Li4SiGeO6 (Cm)

This crystal was built from Li2GeO3 (Cmc21) by replacing 50% of the Ge by Si in an ordered pattern.

Method
The geometry is from PBEsol (Quantum ESPRESSO, 40 Ry cutoff) under symmetry constraints. Single-point runs followed with the hybrid HSE06@PBE (GPAW). Values from the machine-learned potential MACE-MPA-0 follow a separate relaxation.

Computing times, on virtual CPUs of a shared server
Method | k-points | One run
PBEsol (Quantum ESPRESSO) | 6×6×6 | 2.7 min on 2 CPUs
mBJ (VASP) | 6×6×6 | not given
HSE06@PBE (GPAW) | 3×3×3 | not given
MACE-MPA-0 | n/a | under 1 s on 1 CPU
One run is the wall time to compute the 12-atom cell from scratch, at fixed geometry with those k-points, plus any analysis of its bands, orbitals and charges, which differs between methods.

The HSE06@PBE k-mesh misses a band edge, which was reached by a step of 0.08 eV along the PBEsol bands.

Structure
data_Li4SiGeO6
_symmetry_space_group_name_H-M 'Cm'
_symmetry_Int_Tables_number 8
_cell_length_a 5.423
_cell_length_b 9.496
_cell_length_c 4.762
_cell_angle_alpha 90
_cell_angle_beta 90.17
_cell_angle_gamma 90
loop_
_atom_site_label
_atom_site_fract_x
_atom_site_fract_y
_atom_site_fract_z
Li1 0.1592 0.3291 0.4891
Li2 0.3461 0.1783 0.9917
O1 0.8629 0 0.6439
O2 0.1888 0.356 0.0859
O3 0.1171 0 0.1204
O4 0.3175 0.1555 0.5855
Si1 0.8229 0 0.9967
Ge1 0.1739 0 0.4985

Properties
Property | Method and value
Band gap (eV) | PBEsol gives 4.19, HSE06@PBE gives 6.09
Formation energy (eV/atom) | PBEsol gives −2.320, MACE-MPA-0 gives −2.389
Volume per atom (Å³) | PBEsol gives 10.22, MACE-MPA-0 gives 10.69
Bulk modulus (GPa) | MACE-MPA-0 gives 75
Harmonic-mean electron mass (m_e) | PBEsol gives 0.570
Harmonic-mean hole mass (m_e) | PBEsol gives 2.58

In PBEsol the gap is indirect; the valence edge is mainly O p.

Stability
At 0 K, MACE-MPA-0 finds no imaginary vibration in a supercell of 24 atoms.